Relaxed structures: Ba4Bi2O

In Ba4Bi2O, a fraction x of the Ba atoms was replaced by Sr. Every composition used one cell of 7 atoms with 4 of these sites, and the atoms and the lattice relaxed.

Ba4Bi2O (I4/mmm), relaxed in HSE06 (our DFT code):
{"group": "I4/mmm", "cell": {"a": 5.298, "c": 18.638}, "sites": [["Ba", "4c", 0, 0.5, 0], ["Ba", "4e", 0, 0, 0.1701], ["Bi", "4e", 0, 0, 0.3618], ["O", "2a", 0, 0, 0]]}

Ba4Bi2O (I4/mmm), relaxed in PBEsol (our DFT code):
{"group": "I4/mmm", "cell": {"a": 5.245, "c": 18.34}, "sites": [["Ba", "4c", 0, 0.5, 0], ["Ba", "4e", 0, 0, 0.1692], ["Bi", "4e", 0, 0, 0.3615], ["O", "2a", 0, 0, 0]]}

Ba4Bi2O (I4/mmm), relaxed in r2SCAN (our DFT code):
{"group": "I4/mmm", "cell": {"a": 5.315, "c": 18.622}, "sites": [["Ba", "4c", 0, 0.5, 0], ["Ba", "4e", 0, 0, 0.1697], ["Bi", "4e", 0, 0, 0.3617], ["O", "2a", 0, 0, 0]]}

Ba4Bi2O (I4/mmm), relaxed in AM05 (VASP):
{"group": "I4/mmm", "cell": {"a": 5.266, "c": 18.463}, "sites": [["Ba", "4c", 0, 0.5, 0], ["Ba", "4e", 0, 0, 0.1693], ["Bi", "4e", 0, 0, 0.3615], ["O", "2a", 0, 0, 0]]}

Ba4Bi2O (I4/mmm), relaxed in vdW-DF3-opt1 (Quantum ESPRESSO):
{"group": "I4/mmm", "cell": {"a": 5.271, "c": 18.306}, "sites": [["Ba", "4c", 0, 0.5, 0], ["Ba", "4e", 0, 0, 0.169], ["Bi", "4e", 0, 0, 0.3614], ["O", "2a", 0, 0, 0]]}

Ba4Bi2O (I4/mmm), relaxed in r2SCAN+rVV10 (our DFT code):
{"group": "I4/mmm", "cell": {"a": 5.286, "c": 18.473}, "sites": [["Ba", "4c", 0, 0.5, 0], ["Ba", "4e", 0, 0, 0.1694], ["Bi", "4e", 0, 0, 0.3615], ["O", "2a", 0, 0, 0]]}

Ba4Bi2O (I4/mmm), relaxed in HSE12+SOC (our DFT code):
{"group": "I4/mmm", "cell": {"a": 5.292, "c": 18.602}, "sites": [["Ba", "4c", 0, 0.5, 0], ["Ba", "4e", 0, 0, 0.1702], ["Bi", "4e", 0, 0, 0.3619], ["O", "2a", 0, 0, 0]]}

Ba4Bi2O (I4/mmm), relaxed in PBEsol+D3 (SIESTA):
{"group": "I4/mmm", "cell": {"a": 5.229, "c": 18.175}, "sites": [["Ba", "4c", 0, 0.5, 0], ["Ba", "4e", 0, 0, 0.169], ["Bi", "4e", 0, 0, 0.3608], ["O", "2a", 0, 0, 0]]}

Ba3SrBi2O (Immm), relaxed in PBEsol (our DFT code):
{"group": "Immm", "cell": {"a": 5.12, "b": 5.202, "c": 18.17}, "sites": [["Ba", "2d", 0, 0.5, 0], ["Ba", "4i", 0, 0, 0.1673], ["Bi", "4i", 0, 0, 0.3633], ["O", "2a", 0, 0, 0], ["Sr", "2b", 0, 0.5, 0.5]]}

Ba3SrBi2O (Immm), relaxed in r2SCAN (our DFT code):
{"group": "Immm", "cell": {"a": 5.189, "b": 5.265, "c": 18.433}, "sites": [["Ba", "2d", 0, 0.5, 0], ["Ba", "4i", 0, 0, 0.1677], ["Bi", "4i", 0, 0, 0.3637], ["O", "2a", 0, 0, 0], ["Sr", "2b", 0, 0.5, 0.5]]}

Ba3SrBi2O (Immm), relaxed in r2SCAN+rVV10 (our DFT code):
{"group": "Immm", "cell": {"a": 5.16, "b": 5.237, "c": 18.294}, "sites": [["Ba", "2d", 0, 0.5, 0], ["Ba", "4i", 0, 0, 0.1676], ["Bi", "4i", 0, 0, 0.3635], ["O", "2a", 0, 0, 0], ["Sr", "2b", 0, 0.5, 0.5]]}

Ba3SrBi2O (Immm), relaxed in HSE12+SOC (our DFT code):
{"group": "Immm", "cell": {"a": 5.163, "b": 5.245, "c": 18.415}, "sites": [["Ba", "2d", 0, 0.5, 0], ["Ba", "4i", 0, 0, 0.168], ["Bi", "4i", 0, 0, 0.3637], ["O", "2a", 0, 0, 0], ["Sr", "2b", 0, 0.5, 0.5]]}

Ba3SrBi2O (Immm), relaxed in PBEsol+D3 (SIESTA):
{"group": "Immm", "cell": {"a": 5.081, "b": 5.19, "c": 18.029}, "sites": [["Ba", "2d", 0, 0.5, 0], ["Ba", "4i", 0, 0, 0.1675], ["Bi", "4i", 0, 0, 0.3623], ["O", "2a", 0, 0, 0], ["Sr", "2b", 0, 0.5, 0.5]]}

Ba2Sr2Bi2O (I4/mmm), unstable to distortion according to a learned potential, relaxed in PBEsol (our DFT code):
{"group": "I4/mmm", "cell": {"a": 5.165, "c": 17.802}, "sites": [["Ba", "4c", 0, 0.5, 0], ["Bi", "4e", 0, 0, 0.3576], ["O", "2a", 0, 0, 0], ["Sr", "4e", 0, 0, 0.171]]}

Ba2Sr2Bi2O (I4/mmm), unstable to distortion according to a learned potential, relaxed in r2SCAN (our DFT code):
{"group": "I4/mmm", "cell": {"a": 5.226, "c": 18.048}, "sites": [["Ba", "4c", 0, 0.5, 0], ["Bi", "4e", 0, 0, 0.3575], ["O", "2a", 0, 0, 0], ["Sr", "4e", 0, 0, 0.1716]]}

Ba2Sr2Bi2O (I4/mmm), unstable to distortion according to a learned potential, relaxed in AM05 (VASP):
{"group": "I4/mmm", "cell": {"a": 5.185, "c": 17.93}, "sites": [["Ba", "4c", 0, 0.5, 0], ["Bi", "4e", 0, 0, 0.3577], ["O", "2a", 0, 0, 0], ["Sr", "4e", 0, 0, 0.1713]]}

Ba2Sr2Bi2O (I4/mmm), unstable to distortion according to a learned potential, relaxed in vdW-DF3-opt1 (Quantum ESPRESSO):
{"group": "I4/mmm", "cell": {"a": 5.196, "c": 17.698}, "sites": [["Ba", "4c", 0, 0.5, 0], ["Bi", "4e", 0, 0, 0.3572], ["O", "2a", 0, 0, 0], ["Sr", "4e", 0, 0, 0.17]]}

Ba2Sr2Bi2O (I4/mmm), unstable to distortion according to a learned potential, relaxed in r2SCAN+rVV10 (our DFT code):
{"group": "I4/mmm", "cell": {"a": 5.199, "c": 17.917}, "sites": [["Ba", "4c", 0, 0.5, 0], ["Bi", "4e", 0, 0, 0.3574], ["O", "2a", 0, 0, 0], ["Sr", "4e", 0, 0, 0.1711]]}

Ba2Sr2Bi2O (I4/mmm), unstable to distortion according to a learned potential, relaxed in HSE12+SOC (our DFT code):
{"group": "I4/mmm", "cell": {"a": 5.207, "c": 18.026}, "sites": [["Ba", "4c", 0, 0.5, 0], ["Bi", "4e", 0, 0, 0.3579], ["O", "2a", 0, 0, 0], ["Sr", "4e", 0, 0, 0.1722]]}

Ba2Sr2Bi2O (I4/mmm), unstable to distortion according to a learned potential, relaxed in PBEsol+D3 (SIESTA):
{"group": "I4/mmm", "cell": {"a": 5.158, "c": 17.557}, "sites": [["Ba", "4c", 0, 0.5, 0], ["Bi", "4e", 0, 0, 0.3567], ["O", "2a", 0, 0, 0], ["Sr", "4e", 0, 0, 0.1693]]}

BaSr3Bi2O (Immm), unstable to distortion according to a learned potential, relaxed in PBEsol (our DFT code):
{"group": "Immm", "cell": {"a": 5.032, "b": 5.115, "c": 17.59}, "sites": [["Ba", "2d", 0, 0.5, 0], ["Bi", "4i", 0, 0, 0.3588], ["O", "2a", 0, 0, 0], ["Sr", "2b", 0, 0.5, 0.5], ["Sr", "4i", 0, 0, 0.1686]]}

BaSr3Bi2O (Immm), unstable to distortion according to a learned potential, relaxed in r2SCAN (our DFT code):
{"group": "Immm", "cell": {"a": 5.088, "b": 5.169, "c": 17.809}, "sites": [["Ba", "2d", 0, 0.5, 0], ["Bi", "4i", 0, 0, 0.3589], ["O", "2a", 0, 0, 0], ["Sr", "2b", 0, 0.5, 0.5], ["Sr", "4i", 0, 0, 0.1691]]}

BaSr3Bi2O (Immm), unstable to distortion according to a learned potential, relaxed in r2SCAN+rVV10 (our DFT code):
{"group": "Immm", "cell": {"a": 5.062, "b": 5.144, "c": 17.692}, "sites": [["Ba", "2d", 0, 0.5, 0], ["Bi", "4i", 0, 0, 0.3588], ["O", "2a", 0, 0, 0], ["Sr", "2b", 0, 0.5, 0.5], ["Sr", "4i", 0, 0, 0.1688]]}

BaSr3Bi2O (Immm), unstable to distortion according to a learned potential, relaxed in HSE12+SOC (our DFT code):
{"group": "Immm", "cell": {"a": 5.068, "b": 5.154, "c": 17.796}, "sites": [["Ba", "2d", 0, 0.5, 0], ["Bi", "4i", 0, 0, 0.3591], ["O", "2a", 0, 0, 0], ["Sr", "2b", 0, 0.5, 0.5], ["Sr", "4i", 0, 0, 0.1696]]}

BaSr3Bi2O (Immm), unstable to distortion according to a learned potential, relaxed in PBEsol+D3 (SIESTA):
{"group": "Immm", "cell": {"a": 5.003, "b": 5.11, "c": 17.388}, "sites": [["Ba", "2d", 0, 0.5, 0], ["Bi", "4i", 0, 0, 0.3575], ["O", "2a", 0, 0, 0], ["Sr", "2b", 0, 0.5, 0.5], ["Sr", "4i", 0, 0, 0.1673]]}

Sr4Bi2O (I4/mmm), relaxed in HSE06 (our DFT code):
{"group": "I4/mmm", "cell": {"a": 5.015, "c": 17.576}, "sites": [["Bi", "4e", 0, 0, 0.3611], ["O", "2a", 0, 0, 0], ["Sr", "4c", 0, 0.5, 0], ["Sr", "4e", 0, 0, 0.1672]]}

Sr4Bi2O (I4/mmm), relaxed in PBEsol (our DFT code):
{"group": "I4/mmm", "cell": {"a": 4.974, "c": 17.358}, "sites": [["Bi", "4e", 0, 0, 0.3608], ["O", "2a", 0, 0, 0], ["Sr", "4c", 0, 0.5, 0], ["Sr", "4e", 0, 0, 0.1666]]}

Sr4Bi2O (I4/mmm), relaxed in AM05 (VASP):
{"group": "I4/mmm", "cell": {"a": 5.003, "c": 17.465}, "sites": [["Bi", "4e", 0, 0, 0.3608], ["O", "2a", 0, 0, 0], ["Sr", "4c", 0, 0.5, 0], ["Sr", "4e", 0, 0, 0.1665]]}

Sr4Bi2O (I4/mmm), relaxed in vdW-DF3-opt1 (Quantum ESPRESSO):
{"group": "I4/mmm", "cell": {"a": 4.974, "c": 17.31}, "sites": [["Bi", "4e", 0, 0, 0.3607], ["O", "2a", 0, 0, 0], ["Sr", "4c", 0, 0.5, 0], ["Sr", "4e", 0, 0, 0.1664]]}

Sr4Bi2O (I4/mmm), relaxed in r2SCAN+rVV10 (our DFT code):
{"group": "I4/mmm", "cell": {"a": 5.0, "c": 17.445}, "sites": [["Bi", "4e", 0, 0, 0.361], ["O", "2a", 0, 0, 0], ["Sr", "4c", 0, 0.5, 0], ["Sr", "4e", 0, 0, 0.1669]]}

Sr4Bi2O (I4/mmm), relaxed in HSE12+SOC (our DFT code):
{"group": "I4/mmm", "cell": {"a": 5.007, "c": 17.547}, "sites": [["Bi", "4e", 0, 0, 0.3612], ["O", "2a", 0, 0, 0], ["Sr", "4c", 0, 0.5, 0], ["Sr", "4e", 0, 0, 0.1674]]}

Sr4Bi2O (I4/mmm), relaxed in PBEsol+D3 (SIESTA):
{"group": "I4/mmm", "cell": {"a": 4.95, "c": 17.164}, "sites": [["Bi", "4e", 0, 0, 0.3596], ["O", "2a", 0, 0, 0], ["Sr", "4c", 0, 0.5, 0], ["Sr", "4e", 0, 0, 0.1655]]}
